Relaxed structures: In3PTe2

In In3PTe2, every In atom was replaced by Al or Sc. Each began in the structure of In3PTe2, and the atoms and the lattice relaxed within its symmetry.

In3PTe2 (I4/mmm), relaxed in TM (VASP):
{"group": "I4/mmm", "cell": {"a": 4.141, "c": 18.178}, "sites": [["In", "2a", 0, 0, 0], ["In", "4e", 0, 0, 0.355], ["P", "2b", 0, 0, 0.5], ["Te", "4e", 0, 0, 0.1718]]}

In3PTe2 (I4/mmm), relaxed in HSE06 (our DFT code):
{"group": "I4/mmm", "cell": {"a": 4.159, "c": 18.632}, "sites": [["In", "2a", 0, 0, 0], ["In", "4e", 0, 0, 0.3583], ["P", "2b", 0, 0, 0.5], ["Te", "4e", 0, 0, 0.1697]]}

Al3PTe2 (I4/mmm), relaxed in TM (VASP):
{"group": "I4/mmm", "cell": {"a": 3.783, "c": 18.356}, "sites": [["Al", "2a", 0, 0, 0], ["Al", "4e", 0, 0, 0.3704], ["P", "2b", 0, 0, 0.5], ["Te", "4e", 0, 0, 0.1659]]}

Al3PTe2 (I4/mmm), relaxed in r2SCAN (our DFT code):
{"group": "I4/mmm", "cell": {"a": 3.822, "c": 19.223}, "sites": [["Al", "2a", 0, 0, 0], ["Al", "4e", 0, 0, 0.375], ["P", "2b", 0, 0, 0.5], ["Te", "4e", 0, 0, 0.1598]]}

Al3PTe2 (I4/mmm), relaxed in HSE06 (our DFT code) (doubtful: it relaxed to a cell whose proportions differ from the given one's by over 8%):
{"group": "I4/mmm", "cell": {"a": 3.793, "c": 19.506}, "sites": [["Al", "2a", 0, 0, 0], ["Al", "4e", 0, 0, 0.3773], ["P", "2b", 0, 0, 0.5], ["Te", "4e", 0, 0, 0.1592]]}

Sc3PTe2 (I4/mmm), relaxed in TM (VASP):
{"group": "I4/mmm", "cell": {"a": 3.947, "c": 17.588}, "sites": [["P", "2b", 0, 0, 0.5], ["Sc", "2a", 0, 0, 0], ["Sc", "4e", 0, 0, 0.3593], ["Te", "4e", 0, 0, 0.1743]]}

Sc3PTe2 (I4/mmm), relaxed in r2SCAN (our DFT code):
{"group": "I4/mmm", "cell": {"a": 3.976, "c": 17.861}, "sites": [["P", "2b", 0, 0, 0.5], ["Sc", "2a", 0, 0, 0], ["Sc", "4e", 0, 0, 0.3611], ["Te", "4e", 0, 0, 0.1713]]}

Sc3PTe2 (I4/mmm), relaxed in HSE06 (our DFT code):
{"group": "I4/mmm", "cell": {"a": 3.95, "c": 17.801}, "sites": [["P", "2b", 0, 0, 0.5], ["Sc", "2a", 0, 0, 0], ["Sc", "4e", 0, 0, 0.3613], ["Te", "4e", 0, 0, 0.1728]]}

Sc3PTe2 (I4/mmm), held on the lattice of In3PTe2, relaxed in PBEsol (our DFT code):
{"group": "I4/mmm", "cell": {"a": 4.161, "c": 18.062}, "sites": [["P", "2b", 0, 0, 0.5], ["Sc", "2a", 0, 0, 0], ["Sc", "4e", 0, 0, 0.3619], ["Te", "4e", 0, 0, 0.1676]]}

Sc3PTe2 (I4/mmm), held on the lattice of In3PTe2, relaxed in TM (VASP):
{"group": "I4/mmm", "cell": {"a": 4.145, "c": 18.137}, "sites": [["P", "2b", 0, 0, 0.5], ["Sc", "2a", 0, 0, 0], ["Sc", "4e", 0, 0, 0.3616], ["Te", "4e", 0, 0, 0.1692]]}

Sc3PTe2 (I4/mmm), held on the lattice of In3PTe2, relaxed in r2SCAN (our DFT code) (doubtful: it relaxed to a cell whose proportions differ from the given one's by over 8%):
{"group": "I4/mmm", "cell": {"a": 4.105, "c": 19.775}, "sites": [["P", "2b", 0, 0, 0.5], ["Sc", "2a", 0, 0, 0], ["Sc", "4e", 0, 0, 0.375], ["Te", "4e", 0, 0, 0.1553]]}

Sc3PTe2 (I4/mmm), held on the lattice of In3PTe2, relaxed in HSE06 (our DFT code):
{"group": "I4/mmm", "cell": {"a": 4.161, "c": 18.617}, "sites": [["P", "2b", 0, 0, 0.5], ["Sc", "2a", 0, 0, 0], ["Sc", "4e", 0, 0, 0.3668], ["Te", "4e", 0, 0, 0.1642]]}
